Relaxed structures: BaPbTi2O6

Biaxial strain was applied to BaPbTi2O6 in the (001) plane. Positive strain is tensile. Indices refer to the conventional cell of the ordered crystal (Amm2). On the cubic axes of the simpler crystal in which Pb and Ba aren't told apart, (001) is of the type {110}. The atoms and the rest of the lattice relaxed, so that the only stress is the imposed one.

BaPbTi2O6 (Amm2), -1.5% biaxial strain in the (001) plane, relaxed in PBEsol (VASP):
{"group": "Amm2", "cell": {"a": 7.732, "b": 5.55, "c": 5.75}, "sites": [["Ba", "2a", 0, 0, 0.0007], ["O", "2a", 0, 0, 0.4857], ["O", "2b", 0.5, 0, 0.4694], ["O", "8f", 0.2533, 0.2491, 0.7323], ["Pb", "2b", 0.5, 0, 0.0395], ["Ti", "4c", 0.2529, 0, 0.5175]]}

BaPbTi2O6 (Amm2), -0.75% biaxial strain in the (001) plane, relaxed in PBEsol (VASP):
{"group": "Amm2", "cell": {"a": 7.791, "b": 5.593, "c": 5.72}, "sites": [["Ba", "2a", 0, 0, 0.0009], ["O", "2a", 0, 0, 0.4868], ["O", "2b", 0.5, 0, 0.4704], ["O", "8f", 0.2533, 0.249, 0.7318], ["Pb", "2b", 0.5, 0, 0.0398], ["Ti", "4c", 0.2529, 0, 0.5174]]}

BaPbTi2O6 (Amm2), +0.75% biaxial strain in the (001) plane, relaxed in PBEsol (VASP):
{"group": "Amm2", "cell": {"a": 7.909, "b": 5.677, "c": 5.666}, "sites": [["Ba", "2a", 0, 0, 0.0015], ["O", "2a", 0, 0, 0.4885], ["O", "2b", 0.5, 0, 0.4717], ["O", "8f", 0.2531, 0.2484, 0.7306], ["Pb", "2b", 0.5, 0, 0.0405], ["Ti", "4c", 0.2529, 0, 0.5176]]}

BaPbTi2O6 (Amm2), +1.5% biaxial strain in the (001) plane, relaxed in PBEsol (VASP):
{"group": "Amm2", "cell": {"a": 7.967, "b": 5.72, "c": 5.643}, "sites": [["Ba", "2a", 0, 0, 0.0018], ["O", "2a", 0, 0, 0.4892], ["O", "2b", 0.5, 0, 0.4721], ["O", "8f", 0.2531, 0.248, 0.7299], ["Pb", "2b", 0.5, 0, 0.0412], ["Ti", "4c", 0.2529, 0, 0.5179]]}

BaPbTi2O6 (Amm2), +1.5% biaxial strain in the (001) plane, other dimensions held, relaxed in PBEsol (VASP):
{"group": "Amm2", "cell": {"a": 7.967, "b": 5.72, "c": 5.692}, "sites": [["Ba", "2a", 0, 0, 0.0024], ["O", "2a", 0, 0, 0.4882], ["O", "2b", 0.5, 0, 0.4706], ["O", "8f", 0.2529, 0.2476, 0.7286], ["Pb", "2b", 0.5, 0, 0.0457], ["Ti", "4c", 0.2527, 0, 0.5193]]}
